Computed properties of Ta3WRu4 (Pmmm)

This crystal was modelled from Ta3NbRu4 (Pmmm; itself made from TaRu by substitution) by replacing Nb by W.

How was it computed?
The geometry is from r2SCAN (VASP, 450 eV cutoff) under symmetry constraints. Single-point runs followed with LDA (Quantum ESPRESSO). Values from PBEsol (GPAW) and the machine-learned potential PET-OMat-S follow a separate relaxation.

Computing times, on virtual CPUs of a shared server
Method | k-points | One run
r2SCAN (VASP) | 12×6×5 | not given
r2SCAN (GPAW) | 12×6×5 | 6.7 min on 8 CPUs
PBEsol (GPAW) | 12×6×5 | 2.2 min on 8 CPUs
LDA (Quantum ESPRESSO) | 12×6×5 | not given
SCAN (GPAW) | 12×6×5 | 9 min on 8 CPUs
PET-OMat-S | n/a | under 1 s on 1 CPU
One run is the wall time to compute the 8-atom cell from scratch, at fixed geometry with those k-points, plus any analysis of its bands, orbitals and charges, which differs between methods.

A machine-learned potential finds that this structure, once disturbed, distorts and gains at least 67 meV per atom. The density of states is a broadened average over interpolated bands, and can be 20% or more from the value at the Fermi level itself.

What does the calculation predict?
Formation energy (eV/atom): r2SCAN gives −0.203, PBEsol gives −0.150, PET-OMat-S gives −0.163
Volume per atom (Å³): r2SCAN gives 15.63, PBEsol gives 15.34, PET-OMat-S gives 15.81
Bulk modulus (GPa): PET-OMat-S gives 245
Density of states at E_F (states/eV per atom): r2SCAN gives 0.62, PBEsol gives 0.78, LDA gives 0.71

It has no band gap in r2SCAN, and the states at the Fermi level are mainly Ru d and Ta d.

What is known of its stability?
At 0 K, PET-OMat-S finds it unstable, with imaginary vibration at the zone centre (down to 60i cm⁻¹).

Where are the atoms?
The crystal is orthorhombic, Pmmm (No. 47), with a = 3.015 Å, b = 6.032 Å, c = 6.874 Å. Its sites are W 1h (1/2, 1/2, 1/2); Ru 4u (0, 0.253, 0.233); Ta 1f (1/2, 1/2, 0), 1d (1/2, 0, 1/2), 1b (1/2, 0, 0).